Ca2PtIn (P4/mmm)

This crystal was modelled from Ca2PdIn (P4/mmm) by replacing Pd by Pt.

Our DFT code relaxed the cell in r2SCAN, with our DFT code's soft PAW datasets, plane waves to 500 eV, Gaussian smearing of 0.1 eV. A copy was also relaxed with the hybrid HSE06 (our DFT code), PBEsol (our DFT code) and the machine-learned potential PET-MAD-S 1.6.

Computing times, on virtual CPUs of a shared AMD EPYC server
Method | k-points | One run
r2SCAN (our DFT code) | 10×10×5 | 30 s on 1 CPU
r2SCAN (VASP) | 10×10×5 | not given
PBEsol (our DFT code) | 10×10×5 | 23 s on 1 CPU
TPSS (VASP) | 10×10×5 | not given
OFR2 (VASP) | 10×10×5 | not given
HSE06 (our DFT code) | 8×8×4 | 56 s on 2 CPUs
PET-MAD-S 1.6 | n/a | under 1 s on 1 CPU
One run is the wall time to compute the 4-atom cell from scratch, at fixed geometry with those k-points, plus any analysis of its bands, orbitals and charges, which differs between methods.

HSE06 tends to make a metal's bands too wide and its moments too large, so a GGA is often nearer to measurement. The density of states is a broadened average over interpolated bands, and can be 20% or more from the value at the Fermi level itself.

The crystal is tetragonal (P4/mmm). Its primitive cell in JSON:
{"lattice_angstrom": [[3.5796, 0.0, 0.0], [0.0, 3.5796, 0.0], [0.0, 0.0, 7.5792]], "species": ["Ca", "Ca", "Pt", "In"], "fractional": [[0.0, 0.0, 0.2179], [0.0, 0.0, 0.7821], [0.5, 0.5, 0.0], [0.5, 0.5, 0.5]]}

Formation energy (eV/atom): r2SCAN gives −0.744, HSE06 gives −0.685, PBEsol gives −0.649, PET-MAD-S 1.6 gives −0.755
Volume per atom (Å³): r2SCAN gives 24.28, HSE06 gives 25.22, PBEsol gives 23.54, PET-MAD-S 1.6 gives 24.29
Bulk modulus (GPa): HSE06 gives 42, PBEsol gives 52, PET-MAD-S 1.6 gives 50
Density of states at E_F (states/eV per atom): r2SCAN gives 0.47, HSE06 gives 0.38, PBEsol gives 0.50
Shear modulus (GPa): HSE06 gives 21, PBEsol gives 22, PET-MAD-S 1.6 gives 24
Debye temperature from elasticity (K): HSE06 gives 206, PBEsol gives 208, PET-MAD-S 1.6 gives 217

It has no band gap in r2SCAN. It has none in HSE06 either.

At 0 K, r2SCAN finds no imaginary vibration at the zone centre.